Relaxed structures: MnSe

In MnSe, one Se atom in 16 was replaced by Cl or Bi. All runs used one cell of 32 atoms, in which the atoms and the lattice relaxed.

MnSe (P4/nmm), spin-polarized, relaxed in r2SCAN+rVV10:
{"group": "P4/nmm", "origin": 2, "cell": {"a": 4.206, "c": 5.261}, "sites": [["Mn", "2a", 0.25, 0.75, 0], ["Se", "2c", 0.25, 0.25, 0.2655]]}

Cl substituting for Se in MnSe (P4/nmm), 1 in 16, spin-polarized, relaxed in r2SCAN+rVV10:
32
Lattice="0 8.4107 0 -8.4099 0 0 4.2049 4.2054 10.4069" pbc="T T T"
Mn -2.102 2.127 0.071
Mn -4.18 4.205 0.07
Mn -0.025 4.205 0.07
Mn -2.102 6.284 0.071
Cl -6.307 8.411 1.232
Se -6.307 4.205 1.432
Se -2.102 8.411 1.434
Se -2.102 4.205 1.472
Se -4.226 2.08 3.795
Se 0.021 2.08 3.795
Se -4.226 6.331 3.795
Se 0.021 6.331 3.795
Mn -2.102 2.09 5.171
Mn -4.217 4.205 5.169
Mn 0.012 4.205 5.169
Mn -2.102 6.321 5.171
Mn 2.102 6.317 5.22
Mn -4.213 8.411 5.221
Mn 0.008 8.411 5.221
Mn 2.102 10.505 5.22
Se -2.102 4.205 6.555
Se 2.102 4.205 6.594
Se -2.102 8.411 6.596
Se 2.102 8.411 6.625
Se -4.222 6.324 9.038
Se 0.017 6.324 9.038
Se -4.222 10.497 9.038
Se 0.017 10.497 9.038
Mn 0.098 4.205 10.349
Mn 4.107 4.205 10.349
Mn -2.102 6.407 10.347
Mn -2.102 10.415 10.347

Cl substituting for Se in MnSe (P4/nmm), 1 in 16, spin-polarized, relaxed in rVV10 (doubtful: it relaxed to a cell whose proportions differ from the given one's by over 8%):
32
Lattice="0 8.0527 0 -8.0559 0 0 4.0279 4.0263 10.995" pbc="T T T"
Mn -2.014 2.031 0.05
Mn -2.014 6.021 0.05
Mn -4.011 4.026 0.051
Mn -0.017 4.026 0.051
Cl -6.042 8.053 1.36
Se -6.042 4.026 1.509
Se -2.014 4.026 1.526
Se -2.014 8.053 1.508
Se -4.036 2.004 4.011
Se 0.008 2.004 4.011
Se -4.036 6.049 4.011
Se 0.008 6.049 4.011
Mn -2.014 2.008 5.483
Mn -4.032 4.026 5.483
Mn 0.004 4.026 5.483
Mn -2.014 6.044 5.483
Mn 2.014 6.044 5.498
Mn -4.031 8.053 5.501
Mn 0.004 8.053 5.501
Mn 2.014 10.062 5.498
Se -2.014 4.026 6.958
Se 2.014 4.026 6.969
Se -2.014 8.053 6.971
Se 2.014 8.053 6.981
Se -4.045 6.057 9.533
Se 0.017 6.057 9.533
Se -4.045 10.048 9.533
Se 0.017 10.048 9.533
Mn 0.073 4.026 10.956
Mn 3.955 4.026 10.956
Mn -2.014 6.111 10.958
Mn -2.014 9.995 10.958

Bi substituting for Se in MnSe (P4/nmm), 1 in 16, spin-polarized, relaxed in r2SCAN+rVV10:
32
Lattice="0 8.4084 0 -8.3781 0 0 4.1891 4.2042 10.7231" pbc="T T T"
Se -6.284 4.204 1.359
Se -2.095 4.204 1.398
Se -2.095 8.408 1.354
Bi -6.284 8.408 1.765
Se -4.156 2.134 3.987
Se -0.033 2.134 3.987
Se -4.156 6.275 3.987
Se -0.033 6.275 3.987
Mn -4.178 8.408 5.347
Mn -0.011 8.408 5.347
Mn -6.284 2.113 5.356
Mn -4.174 4.204 5.418
Mn -0.015 4.204 5.418
Mn -6.284 6.296 5.356
Mn -2.095 6.292 5.431
Mn -2.095 10.525 5.431
Se 2.095 8.408 6.739
Se -2.095 4.204 6.843
Se 2.095 4.204 6.786
Se -2.095 8.408 6.788
Se -4.214 6.331 9.266
Se 0.025 6.331 9.266
Se -4.214 10.486 9.266
Se 0.025 10.486 9.266
Mn -4.215 4.204 10.619
Mn 0.026 4.204 10.619
Mn -2.095 6.338 10.636
Mn -2.095 10.479 10.636
Mn 2.095 6.323 10.705
Mn 0.015 8.408 10.695
Mn 4.174 8.408 10.695
Mn 2.095 10.494 10.705

Bi substituting for Se in MnSe (P4/nmm), 1 in 16, spin-polarized, relaxed in rVV10 (doubtful: it relaxed to a cell whose proportions differ from the given one's by over 8%):
32
Lattice="0 7.9956 0 -8.0009 0 0 4.0005 3.9978 11.3134" pbc="T T T"
Se -6.001 3.998 1.44
Se -2 7.996 1.438
Se -2 3.998 1.461
Bi -6.001 7.996 1.84
Se -3.982 2.018 4.196
Se -0.019 2.018 4.196
Se -3.982 5.978 4.196
Se -0.019 5.978 4.196
Mn 2 2.007 5.671
Mn -3.992 3.998 5.709
Mn -0.008 3.998 5.709
Mn -2 5.988 5.707
Mn 2 5.988 5.671
Mn -3.992 7.996 5.674
Mn -0.008 7.996 5.674
Mn -2 10.003 5.707
Se -2 3.998 7.207
Se 2 3.998 7.182
Se -2 7.996 7.182
Se 2 7.996 7.155
Se -4.014 6.012 9.761
Se 0.014 6.012 9.761
Se -4.014 9.98 9.761
Se 0.014 9.98 9.761
Mn -4.017 3.998 11.236
Mn 0.017 3.998 11.236
Mn -2 6.014 11.235
Mn -2 9.977 11.235
Mn 2 6.006 11.265
Mn -4.009 7.996 11.269
Mn 0.008 7.996 11.269
Mn 2 9.985 11.265
